Crystal record: PuPd3C (Pm-3m)

PuPd3C was modelled from PuRh3C (P4/mmm) by replacing Rh by Ru, then replacing Ru by Pd.

Method
The geometry is from PBEsol (our DFT code, 420 eV cutoff) under symmetry constraints. Values from the hybrid HSE06 (our DFT code) follow a separate relaxation.

Computing times, on virtual CPUs of a shared Intel Xeon server
Method | k-points | One run
PBEsol (our DFT code) | 9×9×9 | 51 s on 1 CPU
MS-PBEl (VASP) | 9×9×9 | not given
r2SCAN (VASP) | 9×9×9 | not given
HSE06 (our DFT code) | 7×7×7 | 2.2 min on 8 CPUs
One run is the wall time to compute the 5-atom cell from scratch, at fixed geometry with those k-points, plus any analysis of its bands, orbitals and charges, which differs between methods.

A machine-learned potential finds that this structure, once disturbed, distorts and gains at least 52 meV per atom. The formation energy's elemental references include diamond-cubic C. In compounds of U, Np and Pu the orbital moment opposes the spin and is usually the larger, so a spin moment doesn't compare with a measured moment. Several 5f metals to which DFT gives moments, such as δ-Pu and UAl2, really have no magnetic order. Spin-orbit coupling is strong in a 5f shell, and a method leaves it out unless its name or settings say otherwise. Spin-orbit coupling splits 5f bands by about 1 eV, so the gaps, masses and densities of states of a method without it are rough. Energies that count from Pu use its fcc form with parallel spins, and not the stable α phase. PBEsol: Without a Hubbard U, the 5f levels lie too near the Fermi level, and PBEsol's volumes for magnetic 5f compounds are typically 4 to 5% below the measured ones. HSE06: A partly filled 5f shell can settle in one of several states, which need not be the lowest, nor the same in every cell. HSE06 tends to make a metal's bands too wide and its moments too large, so a GGA is often nearer to measurement. The density of states is a broadened average over interpolated bands, and can be 20% or more from the value at the Fermi level itself. Bulk PuPd3C was computed with parallel spins. At its relaxed geometry under PBEsol, the lower of two antiparallel starts ends within 15 meV per magnetic atom, so the true order is left open.

Structure
{"space_group": "Pm-3m (No. 221)", "abc_angstrom": [4.26, 4.26, 4.26], "angles": [90, 90, 90], "sites": [["C", "1b", 0.5, 0.5, 0.5], ["Pd", "3c", 0, 0.5, 0.5], ["Pu", "1a", 0, 0, 0]]}

Stability
At 0 K, PBEsol finds it unstable, with imaginary vibration at the zone centre (down to 54i cm⁻¹).

Properties
Property | PBEsol | HSE06
Formation energy (eV/atom) | −0.027 | n/a
Spin moment per atom (μB) | 1.03 | 1.02
Volume per atom (Å³) | 15.46 | 15.87
Density of states at E_F (states/eV per atom) | 2.89 | 1.11

It has no band gap in PBEsol, and the states at the Fermi level are mainly Pu f. It has none in HSE06 either.